Relaxed structures: Al3AsSb2

In Al3AsSb2, every As atom was replaced by N or P. Each began in the structure of Al3AsSb2, and the atoms and the lattice relaxed within its symmetry.

Al3NSb2 (P3m1), unstable to distortion according to a learned potential, relaxed in PBEsol:
{"group": "P3m1", "cell": {"a": 4.055, "c": 18.869}, "sites": [["Al", "1a", 0, 0, 0.1656], ["Al", "1a", 0, 0, 0.564], ["Al", "1a", 0, 0, 0.7658], ["Al", "1c", "2/3", "1/3", 0.3625], ["Al", "1c", "2/3", "1/3", 0.6686], ["Al", "1c", "2/3", "1/3", 0.9681], ["N", "1a", 0, 0, 0.6614], ["N", "1c", "2/3", "1/3", 0.7633], ["Sb", "1a", 0, 0, 0.3069], ["Sb", "1a", 0, 0, 0.9101], ["Sb", "1c", "2/3", "1/3", 0.1093], ["Sb", "1c", "2/3", "1/3", 0.5042]]}

Al3PSb2 (P3m1), relaxed in PBEsol:
{"group": "P3m1", "cell": {"a": 4.179, "c": 20.672}, "sites": [["Al", "1a", 0, 0, 0.167], ["Al", "1a", 0, 0, 0.5204], ["Al", "1a", 0, 0, 0.8136], ["Al", "1c", "2/3", "1/3", 0.3434], ["Al", "1c", "2/3", "1/3", 0.6674], ["Al", "1c", "2/3", "1/3", 0.9905], ["P", "1a", 0, 0, 0.6356], ["P", "1c", "2/3", "1/3", 0.7827], ["Sb", "1a", 0, 0, 0.2955], ["Sb", "1a", 0, 0, 0.9427], ["Sb", "1c", "2/3", "1/3", 0.1192], ["Sb", "1c", "2/3", "1/3", 0.4718]]}

Al3PSb2 (P3m1), held on the lattice of Al3AsSb2, relaxed in PBEsol:
{"group": "P3m1", "cell": {"a": 4.229, "c": 20.911}, "sites": [["Al", "1a", 0, 0, 0.1669], ["Al", "1a", 0, 0, 0.5201], ["Al", "1a", 0, 0, 0.8139], ["Al", "1c", "2/3", "1/3", 0.3433], ["Al", "1c", "2/3", "1/3", 0.6674], ["Al", "1c", "2/3", "1/3", 0.9905], ["P", "1a", 0, 0, 0.635], ["P", "1c", "2/3", "1/3", 0.7824], ["Sb", "1a", 0, 0, 0.2957], ["Sb", "1a", 0, 0, 0.9431], ["Sb", "1c", "2/3", "1/3", 0.1194], ["Sb", "1c", "2/3", "1/3", 0.4719]]}
